Relaxed structures: RuNiAl2

Films of RuNiAl2 with (110) faces were cut to different thicknesses. Each has the bulk's composition, and bare surfaces. The in-plane lattice was held at the bulk's, and all atoms relaxed.

The (110) surface of RuNiAl2 (P4/mmm), 4.2 Å film, relaxed in PBEsol:
8
Lattice="5.67 0 0 0 4.2042 0 0 0 15.102" pbc="T T F"
Ru 2.835 0 6.512
Al 1.418 2.102 6.484
Al 4.252 2.102 6.484
Ni 0 0 6.625
Ni 0 2.102 8.477
Al 1.418 0 8.618
Al 4.252 0 8.618
Ru 2.835 2.102 8.59

The (110) surface of RuNiAl2 (P4/mmm), 4.2 Å film, relaxed in r2SCAN:
8
Lattice="5.6738 0 0 0 4.2133 0 0 0 15.102" pbc="T T F"
Ru 2.837 0 6.497
Al 1.419 2.107 6.507
Al 4.254 2.107 6.507
Ni 0 0 6.614
Ni 0 2.107 8.488
Al 1.419 0 8.595
Al 4.254 0 8.595
Ru 2.837 2.107 8.605

The (110) surface of RuNiAl2 (P4/mmm), 6.3 Å film, relaxed in PBEsol:
12
Lattice="5.67 0 0 0 4.2042 0 0 0 17.204" pbc="T T F"
Ru 2.835 0 6.523
Al 1.404 2.102 6.484
Al 4.266 2.102 6.484
Ni 0 0 6.658
Al 1.429 0 8.602
Al 4.241 0 8.602
Ni 0 2.102 8.602
Ru 2.835 2.102 8.602
Ni 0 0 10.546
Ru 2.835 0 10.68
Al 1.404 2.102 10.72
Al 4.266 2.102 10.72

The (110) surface of RuNiAl2 (P4/mmm), 6.3 Å film, relaxed in r2SCAN:
12
Lattice="5.6738 0 0 0 4.2133 0 0 0 17.204" pbc="T T F"
Ru 2.837 0 6.51
Al 1.404 2.107 6.493
Al 4.269 2.107 6.493
Ni 0 0 6.662
Al 1.437 0 8.602
Al 4.237 0 8.602
Ni 0 2.107 8.602
Ru 2.837 2.107 8.602
Ni 0 0 10.542
Ru 2.837 0 10.693
Al 1.404 2.107 10.711
Al 4.269 2.107 10.711

The (110) surface of RuNiAl2 (P4/mmm), 8.4 Å film, relaxed in PBEsol:
16
Lattice="5.67 0 0 0 4.2042 0 0 0 19.3059" pbc="T T F"
Ru 2.835 0 6.504
Al 1.394 2.102 6.498
Al 4.276 2.102 6.498
Ni 0 0 6.628
Al 1.421 0 8.578
Al 4.249 0 8.578
Ru 2.835 2.102 8.626
Ni 0 2.102 8.679
Ni 0 0 10.627
Ru 2.835 0 10.679
Al 1.421 2.102 10.728
Al 4.249 2.102 10.728
Ni 0 2.102 12.678
Al 1.394 0 12.808
Al 4.276 0 12.808
Ru 2.835 2.102 12.802

The (110) surface of RuNiAl2 (P4/mmm), 8.4 Å film, relaxed in r2SCAN:
16
Lattice="5.6738 0 0 0 4.2133 0 0 0 19.3059" pbc="T T F"
Ru 2.837 0 6.482
Al 1.394 2.107 6.512
Al 4.28 2.107 6.512
Ni 0 0 6.623
Al 1.429 0 8.566
Al 4.245 0 8.566
Ru 2.837 2.107 8.625
Ni 0 2.107 8.686
Ni 0 0 10.62
Ru 2.837 0 10.681
Al 1.429 2.107 10.74
Al 4.245 2.107 10.74
Ni 0 2.107 12.683
Al 1.394 0 12.794
Al 4.28 0 12.794
Ru 2.837 2.107 12.824

The (110) surface of RuNiAl2 (P4/mmm), 10.5 Å film, relaxed in PBEsol:
20
Lattice="5.67 0 0 0 4.2042 0 0 0 21.4079" pbc="T T F"
Ru 2.835 0 6.507
Al 1.4 2.102 6.485
Al 4.27 2.102 6.485
Ni 0 0 6.645
Al 1.425 0 8.594
Al 4.245 0 8.594
Ru 2.835 2.102 8.611
Ni 0 2.102 8.654
Ni 0 0 10.704
Ru 2.835 0 10.704
Al 1.421 2.102 10.704
Al 4.249 2.102 10.704
Al 1.425 0 12.814
Al 4.245 0 12.814
Ni 0 2.102 12.754
Ru 2.835 2.102 12.796
Ni 0 0 14.763
Ru 2.835 0 14.901
Al 1.4 2.102 14.923
Al 4.27 2.102 14.923

The (110) surface of RuNiAl2 (P4/mmm), 10.5 Å film, relaxed in r2SCAN:
20
Lattice="5.6738 0 0 0 4.2133 0 0 0 21.4079" pbc="T T F"
Ru 2.837 0 6.479
Al 1.4 2.107 6.497
Al 4.274 2.107 6.497
Ni 0 0 6.642
Al 1.434 0 8.583
Al 4.24 0 8.583
Ru 2.837 2.107 8.605
Ni 0 2.107 8.657
Ni 0 0 10.704
Ru 2.837 0 10.704
Al 1.429 2.107 10.704
Al 4.245 2.107 10.704
Al 1.434 0 12.824
Al 4.24 0 12.824
Ni 0 2.107 12.751
Ru 2.837 2.107 12.803
Ni 0 0 14.766
Ru 2.837 0 14.929
Al 1.4 2.107 14.911
Al 4.274 2.107 14.911
